Relaxed structures: Cu2CdSiSe4

Biaxial strain was applied to Cu2CdSiSe4 in the (001) plane. Positive strain is tensile. The atoms and the rest of the lattice relaxed, so that the only stress is the imposed one.

Cu2CdSiSe4 (I-4), -1.2% biaxial strain in the (001) plane, relaxed in PBEsol (GPAW):
{"group": "I-4", "cell": {"a": 5.542, "c": 11.415}, "sites": [["Cd", "2b", 0, 0, 0.5], ["Cu", "2a", 0, 0, 0], ["Cu", "2c", 0, 0.5, 0.25], ["Se", "8g", 0.225, 0.7608, 0.8652], ["Si", "2d", 0, 0.5, 0.75]]}

Cu2CdSiSe4 (I-4), +1.2% biaxial strain in the (001) plane, relaxed in PBEsol (GPAW):
{"group": "I-4", "cell": {"a": 5.677, "c": 11.058}, "sites": [["Cd", "2b", 0, 0, 0.5], ["Cu", "2a", 0, 0, 0], ["Cu", "2c", 0, 0.5, 0.25], ["Se", "8g", 0.224, 0.7593, 0.8655], ["Si", "2d", 0, 0.5, 0.75]]}

Cu2CdSiSe4 (I-4), +2.4% biaxial strain in the (001) plane, relaxed in PBEsol (GPAW):
{"group": "I-4", "cell": {"a": 5.744, "c": 10.875}, "sites": [["Cd", "2b", 0, 0, 0.5], ["Cu", "2a", 0, 0, 0], ["Cu", "2c", 0, 0.5, 0.25], ["Se", "8g", 0.2236, 0.7586, 0.8656], ["Si", "2d", 0, 0.5, 0.75]]}

Cu2CdSiSe4 (I-4), +2.4% biaxial strain in the (001) plane, other dimensions held, relaxed in PBEsol (GPAW):
{"group": "I-4", "cell": {"a": 5.744, "c": 11.237}, "sites": [["Cd", "2b", 0, 0, 0.5], ["Cu", "2a", 0, 0, 0], ["Cu", "2c", 0, 0.5, 0.25], ["Se", "8g", 0.2232, 0.7581, 0.8654], ["Si", "2d", 0, 0.5, 0.75]]}
